Relaxed structures: Hf2TiMoN2

In Hf2TiMoN2, every Ti atom was replaced by V, Cr or Zr. Each began in the structure of Hf2TiMoN2, and the atoms and the lattice relaxed within its symmetry.

Hf2TiMoN2 (Amm2), relaxed in PBEsol (our DFT code):
{"group": "Amm2", "cell": {"a": 3.129, "b": 7.47, "c": 6.911}, "sites": [["Hf", "4e", 0.5, 0.2101, 0.001], ["Mo", "2a", 0, 0, 0.2964], ["N", "2a", 0, 0, 0.9947], ["N", "2b", 0.5, 0, 0.5058], ["Ti", "2a", 0, 0, 0.7011]]}

Hf2TiMoN2 (Amm2), relaxed in r2SCAN+rVV10 (our DFT code):
{"group": "Amm2", "cell": {"a": 3.152, "b": 7.468, "c": 6.946}, "sites": [["Hf", "4e", 0.5, 0.2107, 0.001], ["Mo", "2a", 0, 0, 0.2954], ["N", "2a", 0, 0, 0.9936], ["N", "2b", 0.5, 0, 0.5075], ["Ti", "2a", 0, 0, 0.7014]]}

Hf2TiMoN2 (Amm2), relaxed in HSE06 (our DFT code):
{"group": "Amm2", "cell": {"a": 3.157, "b": 7.469, "c": 6.922}, "sites": [["Hf", "4e", 0.5, 0.2106, 0.0006], ["Mo", "2a", 0, 0, 0.2961], ["N", "2a", 0, 0, 0.9932], ["N", "2b", 0.5, 0, 0.5084], ["Ti", "2a", 0, 0, 0.701]]}

Hf2TiMoN2 (Amm2), relaxed in AM05 (SIESTA):
{"group": "Amm2", "cell": {"a": 3.127, "b": 7.476, "c": 6.931}, "sites": [["Hf", "4e", 0.5, 0.2102, 0.0009], ["Mo", "2a", 0, 0, 0.2963], ["N", "2a", 0, 0, 0.9947], ["N", "2b", 0.5, 0, 0.5059], ["Ti", "2a", 0, 0, 0.7013]]}

Hf2VMoN2 (Amm2), relaxed in PBEsol (our DFT code):
{"group": "Amm2", "cell": {"a": 3.066, "b": 7.59, "c": 6.742}, "sites": [["Hf", "4e", 0.5, 0.2116, 0.0005], ["Mo", "2a", 0, 0, 0.298], ["N", "2a", 0, 0, 0.9889], ["N", "2b", 0.5, 0, 0.5126], ["V", "2a", 0, 0, 0.6996]]}

Hf2VMoN2 (Amm2), relaxed in r2SCAN+rVV10 (our DFT code):
{"group": "Amm2", "cell": {"a": 3.089, "b": 7.578, "c": 6.777}, "sites": [["Hf", "4e", 0.5, 0.2123, 0.0008], ["Mo", "2a", 0, 0, 0.2969], ["N", "2a", 0, 0, 0.9878], ["N", "2b", 0.5, 0, 0.5139], ["V", "2a", 0, 0, 0.6999]]}

Hf2VMoN2 (Amm2), relaxed in HSE06 (our DFT code):
{"group": "Amm2", "cell": {"a": 3.077, "b": 7.645, "c": 6.726}, "sites": [["Hf", "4e", 0.5, 0.2119, 0.0003], ["Mo", "2a", 0, 0, 0.299], ["N", "2a", 0, 0, 0.9875], ["N", "2b", 0.5, 0, 0.515], ["V", "2a", 0, 0, 0.6978]]}

Hf2CrMoN2 (Amm2), spin-polarized, relaxed in PBEsol (our DFT code):
{"group": "Amm2", "cell": {"a": 3.057, "b": 7.595, "c": 6.642}, "sites": [["Cr", "2a", 0, 0, 0.6983], ["Hf", "4e", 0.5, 0.212, 0.9994], ["Mo", "2a", 0, 0, 0.2994], ["N", "2a", 0, 0, 0.9853], ["N", "2b", 0.5, 0, 0.5181]]}

Hf2CrMoN2 (Amm2), spin-polarized, relaxed in HSE06 (our DFT code):
{"group": "Amm2", "cell": {"a": 3.124, "b": 7.441, "c": 6.957}, "sites": [["Cr", "2a", 0, 0, 0.7011], ["Hf", "4e", 0.5, 0.2113, 0.9993], ["Mo", "2a", 0, 0, 0.2982], ["N", "2a", 0, 0, 0.9908], ["N", "2b", 0.5, 0, 0.5112]]}

Hf2ZrMoN2 (Amm2), unstable to distortion according to a learned potential, relaxed in PBEsol (our DFT code):
{"group": "Amm2", "cell": {"a": 3.2, "b": 7.45, "c": 7.22}, "sites": [["Hf", "4e", 0.5, 0.2087, 0.0022], ["Mo", "2a", 0, 0, 0.2938], ["N", "2a", 0, 0, 0.0069], ["N", "2b", 0.5, 0, 0.4896], ["Zr", "2a", 0, 0, 0.7054]]}

Hf2ZrMoN2 (Amm2), unstable to distortion according to a learned potential, relaxed in r2SCAN+rVV10 (our DFT code):
{"group": "Amm2", "cell": {"a": 3.226, "b": 7.449, "c": 7.258}, "sites": [["Hf", "4e", 0.5, 0.209, 0.0019], ["Mo", "2a", 0, 0, 0.2931], ["N", "2a", 0, 0, 0.0061], ["N", "2b", 0.5, 0, 0.491], ["Zr", "2a", 0, 0, 0.7059]]}

Hf2ZrMoN2 (Amm2), unstable to distortion according to a learned potential, relaxed in HSE06 (our DFT code):
{"group": "Amm2", "cell": {"a": 3.235, "b": 7.454, "c": 7.224}, "sites": [["Hf", "4e", 0.5, 0.2088, 0.0019], ["Mo", "2a", 0, 0, 0.2939], ["N", "2a", 0, 0, 0.0055], ["N", "2b", 0.5, 0, 0.4918], ["Zr", "2a", 0, 0, 0.7051]]}

Hf2ZrMoN2 (Amm2), unstable to distortion according to a learned potential, relaxed in AM05 (SIESTA):
{"group": "Amm2", "cell": {"a": 3.198, "b": 7.452, "c": 7.241}, "sites": [["Hf", "4e", 0.5, 0.2087, 0.002], ["Mo", "2a", 0, 0, 0.2938], ["N", "2a", 0, 0, 0.0069], ["N", "2b", 0.5, 0, 0.4898], ["Zr", "2a", 0, 0, 0.7056]]}

Hf2ZrMoN2 (Amm2), held on the lattice of Hf2TiMoN2, relaxed in r2SCAN (our DFT code):
{"group": "Amm2", "cell": {"a": 3.16, "b": 7.484, "c": 6.961}, "sites": [["Hf", "4e", 0.5, 0.2107, 0.0027], ["Mo", "2a", 0, 0, 0.2938], ["N", "2a", 0, 0, 0.0058], ["N", "2b", 0.5, 0, 0.4902], ["Zr", "2a", 0, 0, 0.7048]]}

Hf2ZrMoN2 (Amm2), held on the lattice of Hf2TiMoN2, relaxed in PBEsol (our DFT code):
{"group": "Amm2", "cell": {"a": 3.129, "b": 7.47, "c": 6.911}, "sites": [["Hf", "4e", 0.5, 0.2104, 0.0028], ["Mo", "2a", 0, 0, 0.2942], ["N", "2a", 0, 0, 0.0064], ["N", "2b", 0.5, 0, 0.4891], ["Zr", "2a", 0, 0, 0.7046]]}

Hf2ZrMoN2 (Amm2), held on the lattice of Hf2TiMoN2, relaxed in r2SCAN+rVV10 (our DFT code):
{"group": "Amm2", "cell": {"a": 3.152, "b": 7.468, "c": 6.946}, "sites": [["Hf", "4e", 0.5, 0.2107, 0.0027], ["Mo", "2a", 0, 0, 0.2938], ["N", "2a", 0, 0, 0.0058], ["N", "2b", 0.5, 0, 0.4902], ["Zr", "2a", 0, 0, 0.7048]]}

Hf2ZrMoN2 (Amm2), held on the lattice of Hf2TiMoN2, relaxed in HSE06 (our DFT code):
{"group": "Amm2", "cell": {"a": 3.156, "b": 7.47, "c": 6.921}, "sites": [["Hf", "4e", 0.5, 0.2103, 0.0026], ["Mo", "2a", 0, 0, 0.2944], ["N", "2a", 0, 0, 0.0054], ["N", "2b", 0.5, 0, 0.4908], ["Zr", "2a", 0, 0, 0.7042]]}
